Relaxed structures: Ga5As4Sb

One point defect at a time was put into Ga5As4Sb: Ga-on-Sb antisite; As interstitial; Sb interstitial. The perfect cell has 40 atoms. Its lattice was held, and the atoms relaxed.

A neutral Ga-on-Sb antisite in Ga5As4Sb (I-4), 40-atom cell, spin-polarized, relaxed in r2SCAN:
{"group": "I-4", "cell": {"a": 12.875, "c": 11.521}, "sites": [["As", "8g", 0.1017, 0.3, 0.4982], ["As", "8g", 0.1017, 0.2994, 0.0007], ["As", "8g", 0.1019, 0.7989, 0.7501], ["As", "8g", 0.1019, 0.7957, 0.2485], ["Ga", "2c", 0, 0.5, 0.25], ["Ga", "8g", 0.0486, 0.6465, 0.124], ["Ga", "8g", 0.0509, 0.1574, 0.3671], ["Ga", "8g", 0.0516, 0.6574, 0.6173], ["Ga", "8g", 0.0525, 0.1573, 0.8679], ["Ga", "8g", 0.2498, 0.7498, 0.3758], ["Sb", "2a", 0, 0, 0], ["Sb", "2b", 0, 0, 0.5], ["Sb", "2d", 0, 0.5, 0.75]]}

A neutral Ga-on-Sb antisite in Ga5As4Sb (I-4), 40-atom cell, spin-polarized, relaxed in PBEsol:
{"group": "I-4", "cell": {"a": 12.849, "c": 11.5}, "sites": [["As", "8g", 0.1016, 0.2993, 0.0006], ["As", "8g", 0.1018, 0.7953, 0.2482], ["As", "8g", 0.1018, 0.3, 0.4983], ["As", "8g", 0.1019, 0.7989, 0.7501], ["Ga", "2c", 0, 0.5, 0.25], ["Ga", "8g", 0.0484, 0.6461, 0.1237], ["Ga", "8g", 0.0508, 0.1576, 0.367], ["Ga", "8g", 0.0516, 0.6576, 0.6172], ["Ga", "8g", 0.0526, 0.1573, 0.8676], ["Ga", "8g", 0.2496, 0.7498, 0.3757], ["Sb", "2a", 0, 0, 0], ["Sb", "2b", 0, 0, 0.5], ["Sb", "2d", 0, 0.5, 0.75]]}

A neutral As interstitial in Ga5As4Sb (I-4), 40-atom cell, spin-polarized, relaxed in r2SCAN:
41
Lattice="-9.1038 0 -5.7605 -9.1038 0 5.7605 0 9.1038 -5.7605" pbc="T T T"
Ga -11.717 8.226 -8.706
Ga -8.205 6.305 -8.351
Sb -13.66 9.094 -7.171
As -6.298 5.447 -7.113
As -10.029 7.344 -7.138
Ga -7.166 3.587 -5.786
Ga -10.999 5.51 -5.81
Ga -14.583 7.03 -5.787
Ga -5.496 7.233 -5.621
As -16.818 7.33 -4.716
As -10.837 0.967 -4.271
As -5.324 2.944 -4.263
Sb -9.083 4.571 -4.308
As -12.792 6.296 -4.316
As -3.571 6.452 -4.322
As -7.306 8.214 -4.283
Ga -11.84 8.131 -3.017
Ga -4.422 4.679 -2.894
Ga -10.018 2.709 -2.752
Ga -13.658 4.535 -2.84
Ga -8.149 6.466 -2.789
Ga -6.345 1.288 -2.681
As -17.339 1.853 -1.486
As -6.328 5.361 -1.541
As -10.077 7.324 -1.525
Sb -4.518 0.02 -1.371
As -11.854 3.658 -1.418
As -2.754 3.663 -1.402
As -8.236 1.861 -1.303
Ga -10.986 5.537 -0.091
Ga -7.216 3.652 0.001
Ga -9.105 0.004 0.064
Ga -12.702 1.917 0.1
Ga -3.568 1.926 0.145
As -15.871 0.402 0.957
As -10.938 0.877 1.448
As -5.455 2.768 1.472
Sb -9.177 4.51 1.503
Ga -6.455 0.968 2.822
Ga -10.135 2.615 2.955
Ga -9.211 0.04 5.658

A neutral As interstitial in Ga5As4Sb (I-4), 40-atom cell, spin-polarized, relaxed in PBEsol:
41
Lattice="-9.0855 0 -5.7498 -9.0855 0 5.7498 0 9.0855 -5.7498" pbc="T T T"
Ga -11.664 8.191 -8.709
Ga -8.166 6.288 -8.301
As -6.273 5.425 -7.066
As -10.004 7.329 -7.114
Ga -7.16 3.57 -5.759
Ga -10.981 5.505 -5.791
Ga -14.531 7.074 -5.73
Ga -5.477 7.218 -5.594
As -16.855 7.174 -4.751
As -10.82 0.977 -4.26
Sb -9.067 4.574 -4.285
As -12.751 6.295 -4.281
As -3.559 6.418 -4.308
As -7.29 8.207 -4.276
As -5.346 2.889 -4.241
Ga -11.791 8.125 -2.989
Ga -4.434 4.65 -2.888
Ga -13.636 4.532 -2.828
Ga -8.128 6.474 -2.77
Ga -6.367 1.186 -2.732
Ga -10.01 2.713 -2.738
As -17.301 1.89 -1.513
As -6.304 5.398 -1.517
As -10.027 7.345 -1.485
Sb -13.606 0.005 -1.44
Sb -4.513 0.011 -1.369
As -11.834 3.663 -1.405
As -2.759 3.661 -1.392
As -8.214 1.851 -1.321
Ga -0.08 0.114 -0.091
Ga -10.954 5.54 -0.093
Ga -7.197 3.654 -0.019
Ga -9.086 0.016 0.065
Ga -12.686 1.921 0.1
Ga -3.571 1.924 0.142
As -15.842 0.31 0.843
As -10.922 0.882 1.441
As -5.445 2.779 1.461
Sb -9.16 4.499 1.497
Ga -6.437 0.982 2.804
Ga -10.141 2.622 2.945

A neutral Sb interstitial in Ga5As4Sb (I-4), 40-atom cell, relaxed in r2SCAN:
41
Lattice="-9.1038 0 -5.7605 -9.1038 0 5.7605 0 9.1038 -5.7605" pbc="T T T"
Sb -6.72 8.006 -9.138
Ga -11.632 8.167 -8.763
Ga -8.197 6.173 -8.075
As -10.053 7.342 -7.051
As -6.275 5.312 -6.899
Ga -14.55 7.153 -6.053
Ga -11.091 5.531 -5.768
Ga -7.198 3.48 -5.664
Ga -5.465 7.223 -5.565
As -16.93 7.491 -5.54
As -10.731 0.956 -4.271
As -5.377 2.681 -4.284
Sb -9.136 4.564 -4.3
As -12.942 6.39 -4.347
As -3.575 6.355 -4.283
As -7.294 8.228 -4.265
Ga -11.941 8.216 -3.07
Ga -4.454 4.484 -2.946
Ga -13.705 4.593 -2.797
Ga -8.194 6.477 -2.801
Ga -10.02 2.714 -2.712
Ga -6.315 1.279 -2.573
As -17.271 1.952 -1.552
As -6.304 5.33 -1.641
As -10.192 7.381 -1.633
Sb -13.545 0.071 -1.547
As -11.864 3.694 -1.41
As -2.727 3.66 -1.406
As -8.225 1.921 -1.252
Sb -4.428 0.085 -1.218
Ga -11 5.608 -0.134
Ga -7.161 3.727 0.006
Ga -9.088 0.037 0.089
Ga -12.647 1.897 0.069
Ga -3.462 1.987 0.242
As -10.896 0.958 1.473
As -5.415 2.828 1.473
Sb -9.093 4.724 1.455
Ga -6.414 1.01 2.782
Ga -10.057 2.784 2.899
Ga -9.23 0.199 5.447

A neutral Sb interstitial in Ga5As4Sb (I-4), 40-atom cell, relaxed in PBEsol:
41
Lattice="-9.0855 0 -5.7498 -9.0855 0 5.7498 0 9.0855 -5.7498" pbc="T T T"
Sb -6.566 7.933 -9.134
Ga -11.619 8.154 -8.753
Ga -8.181 6.178 -8.085
As -10.032 7.341 -7.054
As -6.27 5.307 -6.889
Ga -14.533 7.138 -6.057
Ga -11.054 5.525 -5.772
Ga -7.181 3.473 -5.646
Ga -5.458 7.213 -5.56
As -12.914 6.377 -4.354
As -10.714 0.966 -4.252
As -5.362 2.668 -4.277
Sb -9.113 4.569 -4.29
As -3.573 6.341 -4.276
As -7.281 8.213 -4.257
Ga -11.934 8.206 -3.068
Ga -4.444 4.47 -2.945
Ga -13.683 4.596 -2.794
Ga -8.187 6.483 -2.779
Ga -10.005 2.724 -2.704
Ga -6.316 1.259 -2.578
As -6.305 5.315 -1.651
As -10.179 7.387 -1.621
Sb -13.522 0.077 -1.546
As -17.23 1.936 -1.533
As -11.85 3.693 -1.41
As -2.722 3.653 -1.404
As -8.216 1.915 -1.255
Sb -4.416 0.097 -1.202
Ga -10.986 5.602 -0.142
Ga -7.148 3.717 -0.001
Ga -9.067 0.037 0.085
Ga -12.616 1.894 0.07
Ga -3.453 1.999 0.254
As -7.85 7.402 0.257
Sb -9.084 4.709 1.446
As -10.869 0.955 1.472
As -5.41 2.831 1.472
Ga -6.403 1.011 2.772
Ga -10.035 2.768 2.908
Ga -9.203 0.189 5.476
